Computed properties of LaSc2LuO6 (R3)

This crystal was derived from LaSc2BiO6 (R3; itself made from BiFeO3 by substitution) by replacing Bi by Lu.

The geometry is from PBEsol (our DFT code, 420 eV cutoff) under symmetry constraints. Single-point runs followed with the hybrid HSE06 (VASP). Values from the machine-learned potential MACE-MPA-0+D3(BJ) follow a separate relaxation.

Computing times, on virtual CPUs of a shared Intel Xeon (Granite Rapids) server
Method | k-points | One run
PBEsol (our DFT code) | 5×5×5 | 72 s on 1 CPU
r2SCAN+D3(BJ)-ATM (our DFT code) | 5×5×5 | 35 s on 1 CPU
HSE06 (VASP) | 3×3×3 | not given
MACE-MPA-0+D3(BJ) | n/a | under 1 s on 1 CPU
One run is the wall time to compute the 10-atom cell from scratch, at fixed geometry with those k-points, plus any analysis of its bands, orbitals and charges, which differs between methods.

The HSE06 k-mesh misses a band edge, which was reached by a step of 0.08 eV along the PBEsol bands.

The crystal is trigonal (R3). Its primitive cell in POSCAR format:
LaSc2LuO6
1.0
2.7968 1.6147 4.7347
-2.7968 1.6147 4.7347
0 -3.2295 4.7347
O Sc La Lu
6 2 1 1
Direct
0.0881 0.8387 0.4422
0.8387 0.4422 0.0881
0.4422 0.0881 0.8387
0.5546 0.9302 0.3738
0.9302 0.3738 0.5546
0.3738 0.5546 0.9302
0.216 0.216 0.216
0.7221 0.7221 0.7221
0.9844 0.9844 0.9844
0.5037 0.5037 0.5037

Band gap (eV): PBEsol gives 4.27, HSE06 gives 6.10
Formation energy (eV/atom): PBEsol gives −3.571, MACE-MPA-0+D3(BJ) gives −3.777
Volume per atom (Å³): PBEsol gives 12.83, MACE-MPA-0+D3(BJ) gives 13.00
Bulk modulus (GPa): PBEsol gives 151, MACE-MPA-0+D3(BJ) gives 144
Harmonic-mean electron mass (m_e): PBEsol gives 1.381

In PBEsol the gap is indirect; the valence edge is mainly O p. r2SCAN+D3(BJ)-ATM in our DFT code disagrees on the harmonic-mean electron mass, giving 1.780 m_e.

At 0 K, PBEsol finds no imaginary vibration at the zone centre.